Crystal record: Au2ZnAsS4 (I-42m)

This crystal was modelled from Cu2ZnAsS4 (I-42m) by replacing Cu by Au.

Method
Structure relaxed by r2SCAN in our DFT code. Relaxed separately: the hybrid HSE06 (our DFT code), PBEsol (our DFT code) and the machine-learned potential PET-OMAD-S.

Computing times, on virtual CPUs of a shared AMD EPYC server
Method | k-points | One run
r2SCAN (our DFT code) | 9×9×9 | 1.8 min on 1 CPU
r2SCAN (VASP) | 9×9×9 | not given
PBEsol (our DFT code) | 9×9×9 | 69 s on 1 CPU
r2SCAN+SOC (our DFT code) | 9×9×9 | 2.6 min on 6 CPUs
HSE06 (our DFT code) | 7×7×7 | 64 s on 8 CPUs
PET-OMAD-S | n/a | under 1 s on 1 CPU
One run is the wall time to compute the 8-atom cell from scratch, at fixed geometry with those k-points, plus any analysis of its bands, orbitals and charges, which differs between methods.

A machine-learned potential finds that this structure, once disturbed, distorts and gains at least 65 meV per atom. The formation energy's elemental references include the S8 molecule. HSE06 tends to make a metal's bands too wide and its moments too large, so a GGA is often nearer to measurement. The density of states is a broadened average over interpolated bands, and can be 20% or more from the value at the Fermi level itself.

Structure
The crystal is tetragonal (I-42m). Its primitive cell in fractional coordinates:
a, b, c = 6.986, 6.986, 6.986 Å; α, β, γ = 133.67°, 133.67°, 67.6°
S 0.8705 0.3644 0
S 0.6356 0.6356 0.5061
S 0.3644 0.8705 0
S 0.1295 0.1295 0.4939
Au 0.25 0.75 0.5
Au 0.75 0.25 0.5
Zn 0 0 0
As 0.5 0.5 0

Stability
At 0 K, PBEsol finds it unstable, with imaginary vibration at the zone centre (down to 32i cm⁻¹).

Properties
Method | Formation energy (eV/atom) | Volume per atom (Å³) | Density of states at E_F (states/eV per atom) | Highest phonon at Γ (cm⁻¹)
r2SCAN | −0.103 | 21.92 | 0.36 | n/a
HSE06 | −0.067 | 22.04 | 0.28 | n/a
PBEsol | −0.074 | 21.42 | 0.40 | 287
PET-OMAD-S | −0.064 | 21.45 | n/a | 286

It has no band gap in r2SCAN. It has none in HSE06 either.